Relaxed structures: SiGe

Films of SiGe with (11-20) faces were cut to different thicknesses. Hydrogen caps every broken bond. Indices refer to the conventional cell of the ordered crystal (P3m1). On the cubic axes of the simpler crystal in which Si and Ge aren't told apart, (11-20) is of the type {110}. The in-plane lattice was held at the bulk's, and all atoms relaxed.

The (11-20) surface of SiGe (P3m1), 4.0 Å film, hydrogen-capped, relaxed in PBE (GPAW):
24
Lattice="9.7197 0 0 0 6.8724 0 0 0 17.5319" pbc="T T F"
H 1.313 1.901 6.5
H 1.149 4.943 6.523
H 7.58 0.484 6.551
H 4.361 2.777 6.601
H 7.769 4.19 6.551
H 4.582 6.359 6.581
Ge 0.784 1.142 7.762
Si 8.101 1.175 7.782
Ge 7.269 3.433 7.827
Si 4.856 3.464 7.846
Ge 1.658 5.721 7.782
Si 4.066 5.688 7.827
Si 4.856 0.028 9.686
Ge 1.658 2.285 9.75
Si 4.066 2.252 9.705
Si 8.101 4.611 9.75
Ge 7.269 6.869 9.705
Ge 0.784 4.578 9.77
H 4.361 6.213 10.931
H 7.769 0.754 10.98
H 1.149 1.507 11.009
H 4.582 2.923 10.951
H 7.58 3.92 10.981
H 1.313 5.337 11.032

The (11-20) surface of SiGe (P3m1), 6.0 Å film, hydrogen-capped, relaxed in PBE (GPAW):
30
Lattice="9.7197 0 0 0 6.8724 0 0 0 19.516" pbc="T T F"
H 1.286 1.923 6.486
H 7.751 4.169 6.531
H 1.197 4.945 6.488
H 7.558 0.456 6.574
H 4.332 2.792 6.618
H 4.63 6.367 6.619
Ge 0.776 1.141 7.746
Si 8.088 1.161 7.795
Ge 7.26 3.425 7.819
Ge 1.677 5.73 7.757
Si 4.845 3.46 7.868
Si 4.086 5.703 7.858
Si 4.85 0.017 9.758
Ge 7.287 0.003 9.758
Ge 1.637 2.275 9.758
Si 4.065 2.271 9.758
Ge 0.797 4.595 9.758
Si 8.098 4.59 9.758
Si 4.845 3.46 11.648
Si 8.088 1.161 11.721
Ge 7.26 3.425 11.697
Si 4.086 5.703 11.658
Ge 0.776 1.141 11.77
Ge 1.677 5.73 11.759
H 7.558 0.456 12.942
H 4.332 2.792 12.898
H 4.63 6.367 12.897
H 1.286 1.923 13.03
H 7.751 4.169 12.985
H 1.197 4.945 13.028

The (11-20) surface of SiGe (P3m1), 7.9 Å film, hydrogen-capped, relaxed in PBE (GPAW):
36
Lattice="9.7197 0 0 0 6.8724 0 0 0 21.5001" pbc="T T F"
H 1.269 1.925 6.463
H 7.748 4.17 6.532
H 1.219 4.945 6.465
H 7.553 0.452 6.574
H 4.312 2.79 6.645
H 4.652 6.37 6.645
Ge 0.775 1.141 7.728
Ge 1.682 5.734 7.738
Si 8.086 1.158 7.794
Ge 7.255 3.42 7.818
Si 4.844 3.461 7.885
Si 4.09 5.706 7.876
Ge 1.646 2.279 9.739
Ge 0.792 4.593 9.735
Si 4.842 0.011 9.788
Ge 7.283 0.002 9.765
Si 4.076 2.279 9.786
Si 8.093 4.585 9.759
Si 8.093 1.149 11.741
Si 4.842 3.448 11.712
Ge 7.283 3.438 11.736
Si 4.076 5.715 11.714
Ge 0.792 1.157 11.765
Ge 1.646 5.716 11.761
Si 4.844 0.025 13.615
Si 4.09 2.269 13.624
Si 8.086 4.594 13.706
Ge 7.255 6.856 13.682
Ge 1.682 2.298 13.762
Ge 0.775 4.578 13.772
H 4.652 2.934 14.855
H 7.553 3.888 14.926
H 4.312 6.226 14.855
H 7.748 0.733 14.968
H 1.219 1.509 15.035
H 1.269 5.362 15.037
